Monoclinic LiV3Mn2O8 from first principles

The starting structure is that of LiV3Zn2O8 (C2/m), with Zn replaced by Mn.

VASP relaxed the atoms and the lattice in PBE+U, with PBE PAW potentials (Li_sv, O, V_pv, Mn_pv), a 520 eV cutoff, Gaussian smearing of 0.05 eV, U = 3.25 eV on V d, U = 3.9 eV on Mn d and 5×5×5 k-points along the computed cell's own vectors. r2SCAN was run once at that geometry, with no U, from the same starting spins. The spins are collinear and spin–orbit coupling is left out, so no moment has an orbital part. An atom's moment is the part within a sphere round it, so the atoms' moments needn't add up to the cell's. In a test, such moments on V to Ni lay typically 0.2 to 0.4 μB from measured ordered moments. In a test, a search of spin orders like the one below ended with antiparallel spins for three in four known antiferromagnets, and with parallel ones for seven in eight ferromagnets.

Computing times, on virtual CPUs of a shared Intel Xeon server
Method | k-points | Work | Runs | Total CPU time
PBE+U (VASP) | 5×5×5 | 1 cell of 14 atoms, relaxed | 5 | 5.3 h
r2SCAN (VASP) | 5×5×5 | 1 cell of 14 atoms, fixed geometry | 1 | 65 min
A total includes any relaxation, mostly from another method's geometry, and further runs for band edges, spin states, other properties or references, whose cells and meshes can differ.

The PBE+U formation energy is against the pure elements, each relaxed by the same method but with no U on V or Mn. It includes the fitted corrections of Wang et al. (2021) that the Materials Project uses: −0.687 eV for each O, −1.700 eV for each V and −1.668 eV for each Mn. In a test on known compounds, such values lay typically 0.05 eV per atom from measured enthalpies, and over 0.18 in one case of ten. It doesn't show whether the crystal is stable against other compounds.

Net spin moment of the 14-atom cell: PBE+U gives 14.00 μB, r2SCAN gives 14.00 μB
Formation energy: PBE+U gives −2.387 eV/atom
Volume: PBE+U gives 11.29 Å³ per atom

In PBE+U the state given has parallel spins, and a gap at the computed k-points. Its spins started with sizes of 3 μB on V and 5 μB on Mn. The crystal was first relaxed from a start with parallel spins, and two other patterns of signs were then tried at that geometry. The first state is the one given. The nearest other had antiparallel spins that don't cancel, with a net moment of 6.00 μB for this cell, and lay 5 meV per atom of Mn or V above it. So small a difference leaves the true order open. The relaxation kept the symmetry of the atoms and their starting spins. Any distortions of under 0.02 Å were then averaged out.

The crystal is monoclinic (C2/m). Its 14-atom cell in fractional coordinates:
a, b, c = 6.069, 6.069, 6.107 Å; α, β, γ = 120.55°, 120.55°, 60.3°
Li 0.5 0.5 0.5
O 0.2514 0.2514 0.7231
O 0.7486 0.7486 0.2769
O 0.2439 0.705 0.7376
O 0.7561 0.295 0.2624
O 0.7479 0.7479 0.7096
O 0.295 0.7561 0.2624
O 0.705 0.2439 0.7376
O 0.2521 0.2521 0.2904
V 0.5 0.5 0
V 0 0.5 0.5
V 0.5 0 0.5
Mn 0.8802 0.8802 0.1223
Mn 0.1198 0.1198 0.8777

Spin moments in μB, in the same order of atoms:
PBE+U: 0.00 0.01 0.01 −0.03 −0.03 0.00 −0.03 −0.03 0.00 1.91 1.19 1.19 4.55 4.55
r2SCAN: 0.00 0.04 0.04 −0.03 −0.03 0.02 −0.03 −0.03 0.02 1.80 1.27 1.27 4.41 4.41